Relaxed structures: H4CoO2Br2

One point defect at a time was put into H4CoO2Br2: H vacancy; Co-on-Br antisite; Cu interstitial. The perfect cell has 27 atoms. Its lattice was held, and the atoms relaxed.

A neutral H vacancy in H4CoO2Br2 (C2/m), 27-atom cell, spin-polarized, relaxed in PBEsol:
26
Lattice="-5.6524 4.1752 3.8595 -5.6524 -4.1752 3.8595 2.1927 4.1752 6.721" pbc="T T T"
H -1.882 2.444 3.22
Co -1.131 0.122 3.536
O -1.134 1.875 3.527
O -5.654 -2.22 3.906
H -4.923 1.623 4.14
H -4.92 -1.639 4.237
Br -3.449 -0.009 4.751
Br -4.507 4.133 6.151
Br -9.007 0.005 6.514
H -3.023 2.531 6.71
O -2.28 1.954 7.025
Co -2.339 -0.003 7.101
H -7.543 1.703 7.075
H -1.519 2.532 7.294
O -6.808 2.285 7.391
H -6.064 1.704 7.696
Br -0.09 4.155 7.908
Br -4.574 0.056 8.271
Br -5.684 4.131 9.736
H -4.214 5.807 10.232
H -4.206 2.53 10.313
Co -3.452 -0.002 10.529
O -3.462 6.381 10.531
H -8.752 1.635 10.647
O -7.999 2.206 10.949
H -7.245 1.622 11.219

A neutral Co-on-Br antisite in H4CoO2Br2 (C2/m), 27-atom cell, spin-polarized, relaxed in PBEsol:
27
Lattice="-5.6524 4.1752 3.8595 -5.6524 -4.1752 3.8595 2.1927 4.1752 6.721" pbc="T T T"
H -1.812 2.518 3.129
O -1.131 1.959 3.584
O -5.595 -2.214 3.828
O -5.595 2.214 3.828
H -0.37 2.546 3.832
Co -5.639 4.175 3.987
H -4.881 -1.62 4.18
H -4.881 1.62 4.18
Br -3.442 0 4.773
Co -5.003 4.175 6.033
Br -9 0 6.57
H -3.085 2.465 6.698
H -7.465 1.658 6.989
O -2.315 1.971 7.064
H -1.604 2.607 7.345
Co -6.722 4.175 7.306
O -6.784 2.216 7.444
H -6.022 1.629 7.692
Br -0.099 4.175 7.935
Br -4.577 0 8.256
Br -5.629 4.175 9.671
H -4.208 2.514 10.386
H -4.208 5.836 10.386
H -8.737 1.71 10.558
O -7.967 2.204 10.924
Co -7.932 4.175 10.936
H -7.256 1.568 11.205

A neutral Cu interstitial in H4CoO2Br2 (C2/m), 27-atom cell, spin-polarized, relaxed in PBEsol:
28
Lattice="-5.6524 4.1752 3.8595 -5.6524 -4.1752 3.8595 2.1927 4.1752 6.721" pbc="T T T"
H -1.984 2.61 3.054
O -1.197 2.036 3.215
Co -1.116 0.066 3.439
H -0.494 2.606 3.626
H -4.916 -1.508 3.872
H -4.691 1.705 4.098
Br -3.384 0.016 4.69
Br -4.485 4.393 5.999
Br -8.935 0.226 6.386
H -3.319 2.767 6.815
Co -2.541 0.022 7.028
H -7.381 1.699 7.141
Cu -0.73 1.846 7.371
O -2.81 2.121 7.389
O -6.622 2.268 7.414
H -5.92 1.663 7.766
Br 0.037 4.014 7.832
Br -4.686 -0.157 8.26
H -3.104 2.242 8.337
Br -5.614 4.496 9.604
O -3.425 2.16 10.096
H -3.895 5.875 10.057
H -4.257 2.688 10.206
O -3.103 6.432 10.257
H -8.512 1.664 10.392
Co -3.406 0.062 10.459
O -7.754 2.234 10.689
H -7.295 1.725 11.391
